Trigonal GeZr4S3Se7 from first principles

GeZr4S3Se7 was derived from HfSn4S3Se7 (P3m1; itself made from SnSe2 by substitution) by replacing Sn by Zr, then replacing Hf by Ge.

Structure relaxed by r2SCAN+D3(BJ) in our DFT code. Relaxed separately: the hybrid HSE06+D3(BJ) (our DFT code) and rVV10 (our DFT code).

Computing times, on virtual CPUs of a shared Intel Xeon server
Method | k-points | One run
r2SCAN+D3(BJ) (our DFT code) | 9×9×1 | 2.7 min on 1 CPU
rVV10 (our DFT code) | 9×9×1 | 2 min on 1 CPU
r2SCAN+rVV10 (our DFT code) | 9×9×1 | 74 s on 2 CPUs
HSE12s (our DFT code) | 5×5×1 | 2.7 min on 2 CPUs
HSE06+D3(BJ) (our DFT code) | 9×9×1 | 5 min on 8 CPUs
One run is the wall time to compute the 15-atom cell from scratch, at fixed geometry with those k-points, plus any analysis of its bands, orbitals and charges, which differs between methods.

The formation energy's elemental references include the S8 molecule. HSE06+D3(BJ) (our DFT code): In tests on layered crystals, this functional made a layer's own lattice about 1% too small, and put the layers about 3% too close.

The crystal is trigonal (P3m1). Its primitive cell in fractional coordinates:
a, b, c = 3.711, 3.711, 30.342 Å; α, β, γ = 90°, 90°, 120°
S 0.3333 0.6667 0.4526
S 0.6667 0.3333 0.7495
S 0.6667 0.3333 0.9481
Se 0.6667 0.3333 0.1476
Se 0.3333 0.6667 0.0476
Se 0.6667 0.3333 0.353
Se 0.3333 0.6667 0.2531
Se 0.6667 0.3333 0.5529
Se 0.3333 0.6667 0.6491
Se 0.3333 0.6667 0.849
Zr 0 0 0.994
Zr 0 0 0.2003
Zr 0 0 0.4066
Zr 0 0 0.7955
Ge 0 0 0.601

Property | r2SCAN+D3(BJ) | HSE06+D3(BJ) | rVV10
Band gap (eV) | 0.10 | 0.29 | 0.00
Formation energy (eV/atom) | −1.380 | −1.364 | −1.181
Volume per atom (Å³) | 24.13 | 22.54 | 24.73
Bulk modulus (GPa) | n/a | n/a | 36
Shear modulus (GPa) | n/a | n/a | 20

VdW-DF2 in the program VASP disagrees on the volume per atom, giving 27.12 Å³. The tight-binding model GFN1-xTB has no result, as it relaxes the crystal to another structure.

At 0 K, r2SCAN+D3(BJ) finds no imaginary vibration at the zone centre.